Crystal record: LaSc3 (P-6m2)

The starting structure is a calculated one from the Alexandria database (agm003164880).

Method
r2SCAN: meta-GGA DFT, gave the structure
HSE06: hybrid DFT, relaxed for itself

Computing times, on virtual CPUs of a shared AMD EPYC server
Method | k-points | One run
r2SCAN | 14×14×4 | 53 s on 1 CPU
r2SCAN+SOC | 14×14×4 | 92 s on 1 CPU
HSEsol | 11×11×3 | 39 s on 4 CPUs
HSE06 | 11×11×3 | 39 s on 4 CPUs
One run is the wall time to compute the 4-atom cell from scratch, at fixed geometry with those k-points, plus any analysis of its bands, orbitals and charges, which differs between methods.

The plasma energy is the unscreened one, from the bands' slopes on the Fermi surface, which was sampled on a fine grid of its own, and not on the k-mesh. It is not the plasmon's energy, which is shifted by transitions between bands. Among metals that have been measured, Drude fits to optical data mostly come within 10% of such values for simple and noble metals. They are up to about 40% lower for transition metals and their compounds, and lower still for strongly correlated ones. The mean over directions is a root mean square. The product ρλ of resistivity and mean free path follows from the Fermi surface alone, which was sampled on a fine grid of its own, and not on the k-mesh. It assumes one mean free path λ for all electrons, and gives neither ρ nor λ by itself. The smaller it is, the less resistivity a thin film's or wire's surfaces add. As a guide to real films it is rough: among metals that have been measured, fits to resistivity against thickness match it for some, and are larger for most, at times tenfold. The mean over directions is a harmonic one. HSE06 tends to make a metal's bands too wide and its moments too large, so a GGA is often nearer to measurement.

Properties
Property | Method and value
Formation energy (eV/atom) | r2SCAN gives 0.067, HSE06 gives 0.068
Volume per atom (Å³) | r2SCAN gives 27.68, HSE06 gives 28.12
Drude plasma energy (mean over directions), in eV | r2SCAN gives 3.07
Resistivity times mean free path, ρλ (mean over directions), in 10⁻¹⁶ Ω m² | r2SCAN gives 15.0

It has no band gap in r2SCAN, and the states at the Fermi level are mainly Sc d. It has none in HSEsol or HSE06 either.

Stability
At 0 K, PBEsol in a DFT program finds an imaginary vibration in a supercell of 128 atoms, which may only come from too few k-points, though HSE06 finds no imaginary vibration at the zone centre. In r2SCAN it is unstable against its elements.

Structure
data_LaSc3
_symmetry_space_group_name_H-M 'P-6m2'
_symmetry_Int_Tables_number 187
_cell_length_a 3.437
_cell_length_b 3.437
_cell_length_c 10.821
_cell_angle_alpha 90
_cell_angle_beta 90
_cell_angle_gamma 120
loop_
_atom_site_label
_atom_site_fract_x
_atom_site_fract_y
_atom_site_fract_z
Sc1 0.6667 0.3333 0.5
Sc2 0 0 0.2682
La1 0.6667 0.3333 0